Relaxed structures: Y2Ru3Ni

One point defect at a time was put into Y2Ru3Ni: Ni vacancy; H interstitial. The perfect cell has 24 atoms. Its lattice was held, and the atoms relaxed.

Y2Ru3Ni (R-3m), relaxed in PBEsol (VASP):
{"group": "R-3m", "cell": {"a": 5.18, "c": 12.85}, "sites": [["Ni", "3b", 0, 0, 0.5], ["Ru", "9e", 0, 0.5, 0], ["Y", "6c", 0, 0, 0.1234]]}

A neutral Ni vacancy in Y2Ru3Ni (R-3m), 24-atom cell, relaxed in PBEsol (VASP):
{"group": "R-3m", "cell": {"a": 10.361, "c": 12.85}, "sites": [["Ni", "9d", 0, 0.5, 0.5], ["Ru", "18f", 0, 0.2502, 0], ["Ru", "18h", 0.0821, 0.1643, 0.6706], ["Y", "6c", 0, 0, 0.1219], ["Y", "18h", 0.0016, 0.5008, 0.123]]}

A neutral H interstitial in Y2Ru3Ni (R-3m), 24-atom cell, relaxed in PBEsol (VASP):
25
Lattice="5.1803 -2.9908 4.2834 0 -5.9817 -4.2834 5.1803 2.9908 -4.2834" pbc="T T T"
Y 5.201 -3.023 -6.925
Ni 2.611 -4.497 -6.364
Ni 7.771 -4.508 -6.369
Ni 5.134 -0.088 -6.407
Ru 2.638 -5.972 -4.214
Ru 7.788 -5.992 -4.217
Ru 9.067 -3.752 -4.215
Ru 1.315 -3.747 -4.234
Ru 3.908 -3.741 -4.224
Ru 6.499 -3.74 -4.222
Ru 5.199 -1.507 -4.21
Ru 3.88 0.718 -4.212
Ru 6.519 0.728 -4.183
Y 2.651 -1.49 -2.655
Y 5.199 -5.97 -2.636
Y 7.801 -1.523 -2.62
Ni 5.201 -3.003 -2.073
Y 2.603 -4.492 -1.523
Y 7.778 -4.514 -1.528
H 0.865 -1.955 -1.505
Y 5.204 -0.013 -1.509
Ru 5.195 -4.498 0.046
Ru 6.494 -2.255 0.066
Ru 3.915 -2.244 0.071
Y 5.184 -2.946 2.759
